Relaxed structures: HfZrTi2Cu4Si8

Shear strain was applied to HfZrTi2Cu4Si8 between [110] and [001]. The strain is the decrease of the right angle between them, in hundredths of a radian. Indices refer to the conventional cell of the ordered crystal (I4mm). On the tetragonal axes of the simpler crystal in which Hf and Zr aren't told apart, [001] is of the type <001> and [110] is of the type <100>. Only the atoms relaxed in the strained cells.

HfZrTi2Cu4Si8 (I4mm), +1.5% shear strain between [110] and [001], relaxed in r2SCAN (VASP):
{"group": "Cm", "cell": {"a": 7.251, "b": 7.251, "c": 9.447, "beta": 111.71}, "sites": [["Cu", "2a", 0.1088, 0, 0.7199], ["Cu", "2a", 0.1095, 0.5, 0.7198], ["Cu", "4b", 0.3606, 0.2504, 0.7199], ["Hf", "2a", 0.5, 0.5, 0.9995], ["Si", "2a", 0.2699, 0.5, 0.5394], ["Si", "2a", 0.2703, 0, 0.5402], ["Si", "2a", 0.3703, 0, 0.2427], ["Si", "2a", 0.3716, 0.5, 0.2426], ["Si", "4b", 0.1214, 0.2493, 0.2426], ["Si", "4b", 0.1982, 0.25, 0.896], ["Ti", "4b", 0.4828, 0.25, 0.4658], ["Zr", "2a", 0, 0.5, 0.9997]]}

HfZrTi2Cu4Si8 (I4mm), +1.5% shear strain between [110] and [001], relaxed in PBEsol (VASP):
{"group": "Cm", "cell": {"a": 7.231, "b": 7.231, "c": 9.343, "beta": 111.9}, "sites": [["Cu", "2a", 0.1091, 0, 0.7203], ["Cu", "2a", 0.1098, 0.5, 0.7201], ["Cu", "4b", 0.3609, 0.2504, 0.7202], ["Hf", "2a", 0.4993, 0.5, 0.9984], ["Si", "2a", 0.2682, 0.5, 0.5361], ["Si", "2a", 0.2685, 0, 0.5368], ["Si", "2a", 0.3701, 0, 0.2424], ["Si", "2a", 0.371, 0.5, 0.2423], ["Si", "4b", 0.1212, 0.2495, 0.2422], ["Si", "4b", 0.2004, 0.25, 0.9002], ["Ti", "4b", 0.4828, 0.25, 0.4661], ["Zr", "2a", 0.4995, 0, 0.9987]]}

HfZrTi2Cu4Si8 (I4mm), +3% shear strain between [110] and [001], relaxed in r2SCAN (VASP):
{"group": "Cm", "cell": {"a": 7.252, "b": 7.251, "c": 9.397, "beta": 110.97}, "sites": [["Cu", "2a", 0.391, 0, 0.2802], ["Cu", "2a", 0.3916, 0.5, 0.28], ["Cu", "4b", 0.1385, 0.2495, 0.2801], ["Hf", "2a", 0.5, 0.5, 0.0005], ["Si", "2a", 0.129, 0, 0.7574], ["Si", "2a", 0.1303, 0.5, 0.7572], ["Si", "2a", 0.2294, 0.5, 0.4598], ["Si", "2a", 0.2299, 0, 0.4607], ["Si", "4b", 0.3016, 0.25, 0.1038], ["Si", "4b", 0.3787, 0.2507, 0.7575], ["Ti", "4b", 0.0174, 0.25, 0.5341], ["Zr", "2a", 0.5, 0, 0.0003]]}

HfZrTi2Cu4Si8 (I4mm), +3% shear strain between [110] and [001], relaxed in PBEsol (VASP):
{"group": "Cm", "cell": {"a": 7.232, "b": 7.231, "c": 9.293, "beta": 111.17}, "sites": [["Cu", "2a", 0.3907, 0, 0.2799], ["Cu", "2a", 0.3913, 0.5, 0.2797], ["Cu", "4b", 0.1382, 0.2496, 0.2798], ["Hf", "2a", 0.0006, 0, 0.0017], ["Si", "2a", 0.1296, 0, 0.7577], ["Si", "2a", 0.1306, 0.5, 0.7575], ["Si", "2a", 0.2314, 0.5, 0.4632], ["Si", "2a", 0.2317, 0, 0.464], ["Si", "4b", 0.2993, 0.25, 0.0997], ["Si", "4b", 0.3787, 0.2505, 0.7578], ["Ti", "4b", 0.0174, 0.25, 0.5339], ["Zr", "2a", 0.0005, 0.5, 0.0013]]}

HfZrTi2Cu4Si8 (I4mm), +4.5% shear strain between [110] and [001], relaxed in r2SCAN (VASP):
{"group": "Cm", "cell": {"a": 7.253, "b": 7.251, "c": 9.347, "beta": 110.22}, "sites": [["Cu", "2a", 0.3915, 0, 0.2802], ["Cu", "2a", 0.3921, 0.5, 0.2799], ["Cu", "4b", 0.1376, 0.2495, 0.2802], ["Hf", "2a", 0.5, 0.5, 0.0006], ["Si", "2a", 0.1296, 0, 0.7573], ["Si", "2a", 0.1308, 0.5, 0.7569], ["Si", "2a", 0.2292, 0.5, 0.46], ["Si", "2a", 0.2297, 0, 0.4609], ["Si", "4b", 0.3013, 0.25, 0.1037], ["Si", "4b", 0.3789, 0.2507, 0.7577], ["Ti", "4b", 0.0176, 0.25, 0.5341], ["Zr", "2a", 0, 0.5, 0.0004]]}

HfZrTi2Cu4Si8 (I4mm), +4.5% shear strain between [110] and [001], relaxed in PBEsol (VASP):
{"group": "Cm", "cell": {"a": 7.233, "b": 7.231, "c": 9.244, "beta": 110.43}, "sites": [["Cu", "2a", 0.3913, 0, 0.2799], ["Cu", "2a", 0.3918, 0.5, 0.2796], ["Cu", "4b", 0.1373, 0.2496, 0.2799], ["Hf", "2a", 0.0006, 0, 0.0017], ["Si", "2a", 0.1303, 0, 0.7576], ["Si", "2a", 0.1311, 0.5, 0.7573], ["Si", "2a", 0.2313, 0.5, 0.4634], ["Si", "2a", 0.2317, 0, 0.4641], ["Si", "4b", 0.2989, 0.25, 0.0995], ["Si", "4b", 0.3787, 0.2505, 0.758], ["Ti", "4b", 0.0176, 0.25, 0.5338], ["Zr", "2a", 0.0005, 0.5, 0.0014]]}
